Relaxed structures: CuGaO2

The amount of Zr in CuGaO2 was varied, by putting it in place of one Cu atom in cells of 52, 28 and 16 atoms. In each cell the atoms and the lattice relaxed.

CuGaO2 (R-3m), relaxed in PBEsol+U (VASP):
{"group": "R-3m", "cell": {"a": 2.976, "c": 17.053}, "sites": [["Cu", "3a", 0, 0, 0], ["Ga", "3b", 0, 0, 0.5], ["O", "6c", 0, 0, 0.1073]]}

Zr substituting for Cu in CuGaO2 (R-3m), 7.69% Zr, spin-polarized, relaxed in r2SCAN (our DFT code):
{"group": "R-3", "cell": {"a": 10.712, "c": 17.378}, "sites": [["Cu", "18f", 0.036, 0.443, 0.6678], ["Cu", "18f", 0.0507, 0.8691, 0.3352], ["Ga", "3b", 0, 0, 0.5], ["Ga", "18f", 0.0259, 0.4362, 0.1663], ["Ga", "18f", 0.0516, 0.8696, 0.8268], ["O", "6c", 0, 0, 0.118], ["O", "18f", 0.0273, 0.4371, 0.7767], ["O", "18f", 0.0294, 0.4381, 0.5586], ["O", "18f", 0.0509, 0.8719, 0.4416], ["O", "18f", 0.0514, 0.8694, 0.2288], ["Zr", "3a", 0, 0, 0]]}

Zr substituting for Cu in CuGaO2 (R-3m), 7.69% Zr, spin-polarized, relaxed in PBEsol (our DFT code) (doubtful):
{"group": "R-3", "cell": {"a": 10.737, "c": 17.345}, "sites": [["Cu", "18f", 0.0416, 0.4475, 0.6678], ["Cu", "18f", 0.0501, 0.8699, 0.3353], ["Ga", "3b", 0, 0, 0.5], ["Ga", "18f", 0.0259, 0.4362, 0.1661], ["Ga", "18f", 0.0517, 0.8694, 0.8265], ["O", "6c", 0, 0, 0.117], ["O", "18f", 0.0277, 0.4373, 0.7765], ["O", "18f", 0.0302, 0.4385, 0.5589], ["O", "18f", 0.0509, 0.872, 0.4412], ["O", "18f", 0.0513, 0.8698, 0.2292], ["Zr", "3a", 0, 0, 0]]}

Zr substituting for Cu in CuGaO2 (R-3m), 14.3% Zr, spin-polarized, relaxed in r2SCAN (our DFT code):
{"group": "R-3", "cell": {"a": 7.87, "c": 17.575}, "sites": [["Cu", "18f", 0.0561, 0.8053, 0.6661], ["Ga", "3b", 0, 0, 0.5], ["Ga", "18f", 0.0478, 0.8068, 0.1721], ["O", "6c", 0, 0, 0.1166], ["O", "18f", 0.0483, 0.8063, 0.7739], ["O", "18f", 0.0504, 0.8119, 0.5583], ["Zr", "3a", 0, 0, 0]]}

Zr substituting for Cu in CuGaO2 (R-3m), 14.3% Zr, spin-polarized, relaxed in PBEsol (our DFT code) (doubtful):
{"group": "R-3", "cell": {"a": 7.888, "c": 17.539}, "sites": [["Cu", "18f", 0.0622, 0.802, 0.6662], ["Ga", "3b", 0, 0, 0.5], ["Ga", "18f", 0.0477, 0.8062, 0.1723], ["O", "6c", 0, 0, 0.1155], ["O", "18f", 0.0481, 0.8065, 0.7737], ["O", "18f", 0.0515, 0.8123, 0.5587], ["Zr", "3a", 0, 0, 0]]}

Zr substituting for Cu in CuGaO2 (R-3m), 25% Zr, spin-polarized, relaxed in r2SCAN (our DFT code):
{"group": "R-3m", "cell": {"a": 5.927, "c": 17.998}, "sites": [["Cu", "9e", 0, 0.5, 0], ["Ga", "3b", 0, 0, 0.5], ["Ga", "9d", 0, 0.5, 0.5], ["O", "6c", 0, 0, 0.1129], ["O", "18h", 0.0002, 0.5001, 0.8909], ["Zr", "3a", 0, 0, 0]]}

Zr substituting for Cu in CuGaO2 (R-3m), 25% Zr, spin-polarized, relaxed in PBEsol (our DFT code):
{"group": "R-3m", "cell": {"a": 5.93, "c": 17.963}, "sites": [["Cu", "9e", 0, 0.5, 0], ["Ga", "3b", 0, 0, 0.5], ["Ga", "9d", 0, 0.5, 0.5], ["O", "6c", 0, 0, 0.1121], ["O", "18h", 0.0004, 0.5002, 0.8914], ["Zr", "3a", 0, 0, 0]]}

Zr substituting for Cu in CuGaO2 (R-3m), 25% Zr, spin-polarized, relaxed in PBEsol+U (VASP):
{"group": "R-3m", "cell": {"a": 5.952, "c": 17.925}, "sites": [["Cu", "9e", 0, 0.5, 0], ["Ga", "3b", 0, 0, 0.5], ["Ga", "9d", 0, 0.5, 0.5], ["O", "6c", 0, 0, 0.1121], ["O", "18h", 0.0006, 0.5003, 0.8915], ["Zr", "3a", 0, 0, 0]]}
